Relaxed structures: Ni2InBi

Films of Ni2InBi with (100) faces were cut to different thicknesses. Each has the bulk's composition, and bare surfaces. Indices refer to the conventional cell of the ordered crystal (Pmn21). The in-plane lattice was held at the bulk's, and all atoms relaxed.

The (100) surface of Ni2InBi (Pmn21), 4.1 Å film, relaxed in PBE (Quantum ESPRESSO):
8
Lattice="5.3521 0 0 0 6.5511 0 0 0 15.0387" pbc="T T F"
Bi 4.014 6.298 5.694
In 1.338 3.251 6.638
Ni 5.264 1.25 7.43
Ni 2.764 1.25 7.431
Ni 0.088 5.301 7.608
Ni 2.588 5.301 7.609
In 4.014 3.3 8.4
Bi 1.338 0.253 9.345

The (100) surface of Ni2InBi (Pmn21), 6.1 Å film, relaxed in PBE (Quantum ESPRESSO):
12
Lattice="5.3521 0 0 0 6.5511 0 0 0 17.0773" pbc="T T F"
Bi 4.607 0.532 6.23
Ni 2.053 1.542 6.699
In 0.678 3.77 6.66
Ni 3.412 4.564 6.658
Ni 0.317 1.512 8.539
In 3.396 2.787 8.539
Ni 4.803 5.4 8.539
Bi 2.097 6.087 8.539
Ni 2.053 1.542 10.378
In 0.678 3.77 10.417
Ni 3.412 4.564 10.419
Bi 4.607 0.532 10.847
